Relaxed structures: FePt

In FePt, every Fe atom was replaced by Mn, Ni, Cu or Ru. Each began in the structure of FePt, and the atoms and the lattice relaxed within its symmetry.

FePt (Pmma), spin-polarized, relaxed in PBEsol:
{"group": "Pmma", "cell": {"a": 4.281, "b": 2.688, "c": 4.621}, "sites": [["Fe", "2e", 0.25, 0, 0.1628], ["Pt", "2f", 0.25, 0.5, 0.6803]]}

FePt (Pmma), spin-polarized, relaxed in HSE06:
{"group": "Pmma", "cell": {"a": 4.518, "b": 2.712, "c": 4.677}, "sites": [["Fe", "2e", 0.25, 0, 0.1839], ["Pt", "2f", 0.25, 0.5, 0.6891]]}

MnPt (Pmma), spin-polarized, unstable to distortion according to a learned potential, relaxed in PBEsol:
{"group": "Pmma", "cell": {"a": 4.448, "b": 2.796, "c": 4.59}, "sites": [["Mn", "2e", 0.25, 0, 0.194], ["Pt", "2f", 0.25, 0.5, 0.6931]]}

CuPt (Pmma), relaxed in HSE06:
{"group": "Pmma", "cell": {"a": 4.378, "b": 2.763, "c": 4.499}, "sites": [["Cu", "2e", 0.25, 0, 0.183], ["Pt", "2f", 0.25, 0.5, 0.6879]]}

RuPt (Pmma), relaxed in PBEsol:
{"group": "Pmma", "cell": {"a": 4.407, "b": 2.73, "c": 4.72}, "sites": [["Pt", "2f", 0.25, 0.5, 0.6662], ["Ru", "2e", 0.25, 0, 0.1598]]}

RuPt (Pmma), relaxed in HSE06:
{"group": "Pmma", "cell": {"a": 4.352, "b": 2.776, "c": 4.696}, "sites": [["Pt", "2f", 0.25, 0.5, 0.6676], ["Ru", "2e", 0.25, 0, 0.1607]]}

RuPt (Pmma), held on the lattice of FePt, relaxed in PBEsol:
{"group": "Pmma", "cell": {"a": 4.281, "b": 2.688, "c": 4.621}, "sites": [["Pt", "2f", 0.25, 0.5, 0.6668], ["Ru", "2e", 0.25, 0, 0.1615]]}

RuPt (Pmma), held on the lattice of FePt, relaxed in HSE06:
{"group": "Pmma", "cell": {"a": 4.516, "b": 2.712, "c": 4.678}, "sites": [["Pt", "2f", 0.25, 0.5, 0.6684], ["Ru", "2e", 0.25, 0, 0.1594]]}
